Cubic CaGeF6 from first principles

This crystal was derived from SrGeF6 (R-3; itself a constructed crystal) by replacing Sr by Ca, then relaxing it anew from a structure of space group Fm-3m.

Our DFT code relaxed the cell in r2SCAN, with our DFT code's soft PAW datasets, plane waves to 500 eV, Gaussian smearing of 0.02 eV. That geometry also served for the hybrid HSE06 (VASP). A copy was also relaxed with PBEsol (our DFT code) and the machine-learned potential SevenNet-0.

Computing times, on virtual CPUs of a shared AMD EPYC server
Method | k-points | One run
r2SCAN (our DFT code) | 5×5×5 | 15 s on 1 CPU
PBEsol (our DFT code) | 5×5×5 | 9.1 s on 1 CPU
HSE06 (VASP) | 3×3×3 | not given
HSE06+BSE (VASP) | 4×4×4 | not given
SevenNet-0 | n/a | under 1 s on 1 CPU
One run is the wall time to compute the 8-atom cell from scratch, at fixed geometry with those k-points, plus any analysis of its bands, orbitals and charges, which differs between methods. The time of a method with +BSE in its name includes its semilocal bands and screening, but not the run whose gap it borrows.

Cubic, Fm-3m (No. 225), with a = 8.082 Å
F 24e (0, 0, 0.278)
Ge 4b (0, 0, 1/2)
Ca 4a (0, 0, 0)

Ca has 6 F at 2.24 Å; Ge has 6 F at 1.80 Å.

Property | r2SCAN | HSE06 | PBEsol | SevenNet-0
Band gap (eV) | 7.37 | 8.82 | 6.29 | n/a
Formation energy (eV/atom) | −3.294 | n/a | −3.073 | −3.020
Volume per atom (Å³) | 16.49 | n/a | 16.53 | 17.16
Mean static permittivity | 4.4 | n/a | 4.9 | n/a
Bulk modulus (GPa) | n/a | n/a | 63 | 56
Harmonic-mean electron mass (m_e) | 0.668 | n/a | 0.700 | n/a
Long-wavelength refractive index | 1.36 | n/a | 1.39 | n/a
Shear modulus (GPa) | n/a | n/a | 26 | 23
Highest TO phonon at Γ (cm⁻¹) | 675 | n/a | 648 | 631

In r2SCAN the gap is direct; the valence edge is mainly F p. Excitons were added by the Bethe-Salpeter equation (HSE06+BSE, in VASP), on PBEsol bands moved rigidly to the gap of HSE06. In tests, such excitons' binding energies lay up to 35% above those of published calculations. The ions are held still. In a polar crystal their screening weakens the real binding, at times severalfold if it is well under 1 eV. The equation's k-mesh and limited bands can put its refractive index 5% off, or 10% near the absorption edge. HSE06's gap is often 1 to 3 eV too narrow in a wide-gap crystal, and about 1 eV in a thin film, which puts the excitons too low by as much, and an index up to 15% too high. In HSE06+BSE, the lowest direct exciton's binding energy is 3.17 eV, the lowest bright exciton's energy is 6.58 eV and the mean refractive index at 589 nm is 1.44. The binding energy counts from the smallest direct gap, and that exciton is dark or weak.

A sample of this composition has been made, with a cell that fits R-3 (Schäfer et al., 2022).

At 0 K, r2SCAN finds it unstable, with imaginary vibration at the zone centre (down to 35i cm⁻¹). In r2SCAN another structure, of space group R-3, lies 7 meV/atom lower.